Relaxed structures: HfTi2NiSi4

The amount of Mn in HfTi2NiSi4 was varied, by putting it in place of one Ti atom (8-fold site) in cells of 32 and 16 atoms. In each cell the atoms and the lattice relaxed.

Mn substituting for Ti (8-fold site) in HfTi2NiSi4 (Pm), 12.5% Mn, spin-polarized, relaxed in PBEsol (VASP):
32
Lattice="0 7.5229 0 4.2874 -3.7615 -5.9935 -5.4766 0 -6.8641" pbc="T T T"
Ti -0.302 -1.823 -11.661
Ti -0.302 1.823 -11.661
Si -0.519 0 -9.873
Si -0.426 3.761 -9.943
Si -1.92 -1.908 -9.54
Si -1.92 1.908 -9.54
Hf 0.52 -1.872 -8.341
Hf 0.52 1.872 -8.341
Si -3.424 3.761 -7.1
Si -3.39 0 -6.99
Ni -0.893 3.761 -7.022
Ni -0.882 0 -6.894
Si 1.444 3.761 -6.656
Si 1.422 0 -6.612
Si -2.009 1.881 -6.478
Si -2.009 5.642 -6.478
Si 2.883 -1.88 -6.15
Si 2.883 1.88 -6.15
Ti 0.298 1.935 -5.237
Ti 0.298 5.588 -5.237
Mn -2.325 0 -4.678
Ti -2.339 3.761 -4.664
Ti 2.586 0 -4.276
Ti 2.542 3.761 -4.266
Si 0.093 0 -3.552
Si 0.078 3.761 -3.407
Si -1.369 1.823 -3.172
Si -1.369 5.699 -3.172
Hf 1.105 1.817 -1.925
Hf 1.105 5.706 -1.925
Ni -0.26 3.761 -0.643
Ni -0.192 0 -0.411

Mn substituting for Ti (8-fold site) in HfTi2NiSi4 (Pm), 25% Mn, spin-polarized, relaxed in PBEsol (VASP):
16
Lattice="-4.8259 3.8035 -0.4126 4.8259 3.8035 0.4126 4.262 0 -5.9322" pbc="T T T"
Si 2.87 1.917 -6.013
Si 2.87 5.69 -6.013
Ti 5.154 1.97 -4.738
Ti 5.154 5.637 -4.738
Mn 2.577 3.803 -4.209
Ti 7.357 3.803 -3.802
Si 0.2 3.803 -3.473
Si 4.878 3.803 -2.979
Si 3.487 1.9 -2.722
Si 3.487 5.707 -2.722
Hf 1.1 1.872 -1.883
Hf 1.1 5.735 -1.883
Ni -0.284 3.803 -0.568
Si -2.814 3.803 -0.512
Si 2.049 3.803 -0.249
Ni 4.562 3.803 -0.13
